Relaxed structures: LiMg2Mn3O8

Biaxial strain was applied to LiMg2Mn3O8 in the (0001) plane. Positive strain is tensile. Indices refer to the conventional cell of the ordered crystal (R3m). On the cubic axes of the simpler crystal in which Mg and Mn aren't told apart, (0001) is of the type {111}. The atoms and the rest of the lattice relaxed, so that the only stress is the imposed one.

LiMg2Mn3O8 (R3m), -1.2% biaxial strain in the (0001) plane, spin-polarized, relaxed in PBEsol (VASP):
{"group": "R3m", "cell": {"a": 5.659, "c": 14.629}, "sites": [["Li", "3a", 0, 0, 0.8811], ["Mg", "3a", 0, 0, 0.1238], ["Mg", "3a", 0, 0, 0.4998], ["Mn", "9b", 0.1687, 0.3373, 0.3323], ["O", "3a", 0, 0, 0.2613], ["O", "3a", 0, 0, 0.7366], ["O", "9b", 0.0262, 0.5131, 0.2603], ["O", "9b", 0.1807, 0.3614, 0.0732]]}

LiMg2Mn3O8 (R3m), -2.4% biaxial strain in the (0001) plane, spin-polarized, relaxed in PBEsol (VASP):
{"group": "R3m", "cell": {"a": 5.59, "c": 14.75}, "sites": [["Li", "3a", 0, 0, 0.8794], ["Mg", "3a", 0, 0, 0.1258], ["Mg", "3a", 0, 0, 0.4999], ["Mn", "9b", 0.1685, 0.3371, 0.3323], ["O", "3a", 0, 0, 0.2614], ["O", "3a", 0, 0, 0.7368], ["O", "9b", 0.0245, 0.5122, 0.26], ["O", "9b", 0.1802, 0.3604, 0.0733]]}

LiMg2Mn3O8 (R3m), -3.6% biaxial strain in the (0001) plane, spin-polarized, relaxed in PBEsol (VASP):
{"group": "R3m", "cell": {"a": 5.522, "c": 14.873}, "sites": [["Li", "3a", 0, 0, 0.1224], ["Mg", "3a", 0, 0, 0.5], ["Mg", "3a", 0, 0, 0.8722], ["Mn", "9b", 0.0036, 0.5018, 0.001], ["O", "3a", 0, 0, 0.263], ["O", "3a", 0, 0, 0.7387], ["O", "9b", 0.0259, 0.5129, 0.2599], ["O", "9b", 0.178, 0.356, 0.0736]]}

LiMg2Mn3O8 (R3m), -3.6% biaxial strain in the (0001) plane, other dimensions held, spin-polarized, relaxed in PBEsol (VASP):
{"group": "R3m", "cell": {"a": 5.522, "c": 14.507}, "sites": [["Li", "3a", 0, 0, 0.1234], ["Mg", "3a", 0, 0, 0.4998], ["Mg", "3a", 0, 0, 0.8732], ["Mn", "9b", 0.0037, 0.5019, 0.0009], ["O", "3a", 0, 0, 0.2614], ["O", "3a", 0, 0, 0.739], ["O", "9b", 0.026, 0.513, 0.2593], ["O", "9b", 0.1772, 0.3545, 0.0742]]}
